Crystal record: V2Re2Se5Te3 (P3m1)

V2Re2Se5Te3 was modelled from W2Re2Se5Te3 (P3m1; itself made from WSe2 by substitution) by replacing W by V.

We optimised the atoms and lattice with plane-wave rev-vdW-DF2 in VASP, keeping the symmetry. We then ran TM (VASP) and r2SCAN+D3(BJ) (GPAW) on the result.

Computing times, on virtual CPUs of a shared Intel Xeon server
Method | k-points | One run
rev-vdW-DF2 (VASP) | 10×10×1 | not given
TM (VASP) | 10×10×1 | not given
r2SCAN+D3(BJ) (GPAW) | 10×10×1 | 39 min on 8 CPUs
One run is the wall time to compute the 12-atom cell from scratch, at fixed geometry with those k-points, plus any analysis of its bands, orbitals and charges, which differs between methods.

A machine-learned potential finds that this structure, once disturbed, distorts and gains at least 32 meV per atom. In a related crystal, the spin moment per atom still moved on a denser k-mesh. TM is Tao and Mo's meta-GGA, which comes from an expansion of the density matrix. The density of states is a broadened average over interpolated bands, and can be 20% or more from the value at the Fermi level itself. The spins were started parallel, and another order may lie lower.

The crystal is trigonal (P3m1). Its primitive cell in extended XYZ format, in Å:
12
Lattice="3.4124 0 0 -1.7062 2.9553 0 0 0 25.8949" pbc="T T T"
Se 1.706 0.985 11.378
Se 1.706 0.985 8.255
Se 1.706 0.985 24.182
Se 1.706 0.985 21.007
Se 0 0 14.443
Te 0 0 5.184
Te 0 0 1.453
Te 0 0 17.783
V 0 0 9.821
V 1.706 0.985 15.942
Re 1.706 0.985 3.331
Re 0 0 22.589

Method | Formation energy (eV/atom) | Spin moment per atom (μB) | Volume per atom (Å³) | Density of states within 0.4 eV of E_F (states/eV per atom)
rev-vdW-DF2 | −0.266 | 0.13 | 21.76 | 0.70
TM | n/a | 0.20 | n/a | 0.63
r2SCAN+D3(BJ) | n/a | 0.30 | n/a | 0.52

It has no band gap in rev-vdW-DF2, and the states at the Fermi level are mainly Re d and V d. The hybrid HSE06+D3(BJ) in the program VASP has no result, as it failed a test of convergence.